Relaxed structures: Ir3Rh

In Ir3Rh, every Ir atom was replaced by Co, Ni or Au. Each began in the structure of Ir3Rh, and the atoms and the lattice relaxed within its symmetry.

Ir3Rh (Pm-3m), relaxed in LDA (SIESTA):
{"group": "Pm-3m", "cell": {"a": 3.796}, "sites": [["Ir", "3c", 0, 0.5, 0.5], ["Rh", "1a", 0, 0, 0]]}

Co3Rh (Pm-3m), spin-polarized, relaxed in r2SCAN (our DFT code):
{"group": "Pm-3m", "cell": {"a": 3.623}, "sites": [["Co", "3c", 0, 0.5, 0.5], ["Rh", "1a", 0, 0, 0]]}

Co3Rh (Pm-3m), spin-polarized, relaxed in HSE06 (our DFT code):
{"group": "Pm-3m", "cell": {"a": 3.659}, "sites": [["Co", "3c", 0, 0.5, 0.5], ["Rh", "1a", 0, 0, 0]]}

Ni3Rh (Pm-3m), spin-polarized, relaxed in r2SCAN (our DFT code):
{"group": "Pm-3m", "cell": {"a": 3.588}, "sites": [["Ni", "3c", 0, 0.5, 0.5], ["Rh", "1a", 0, 0, 0]]}

Ni3Rh (Pm-3m), spin-polarized, relaxed in HSE06 (our DFT code):
{"group": "Pm-3m", "cell": {"a": 3.627}, "sites": [["Ni", "3c", 0, 0.5, 0.5], ["Rh", "1a", 0, 0, 0]]}

Co3Rh (Pm-3m), held on the lattice of Ir3Rh, spin-polarized, relaxed in r2SCAN (our DFT code):
{"group": "Pm-3m", "cell": {"a": 3.832}, "sites": [["Co", "3c", 0, 0.5, 0.5], ["Rh", "1a", 0, 0, 0]]}

Co3Rh (Pm-3m), held on the lattice of Ir3Rh, spin-polarized, relaxed in PBEsol (our DFT code):
{"group": "Pm-3m", "cell": {"a": 3.817}, "sites": [["Co", "3c", 0, 0.5, 0.5], ["Rh", "1a", 0, 0, 0]]}

Co3Rh (Pm-3m), held on the lattice of Ir3Rh, spin-polarized, relaxed in HSE06 (our DFT code):
{"group": "Pm-3m", "cell": {"a": 3.812}, "sites": [["Co", "3c", 0, 0.5, 0.5], ["Rh", "1a", 0, 0, 0]]}
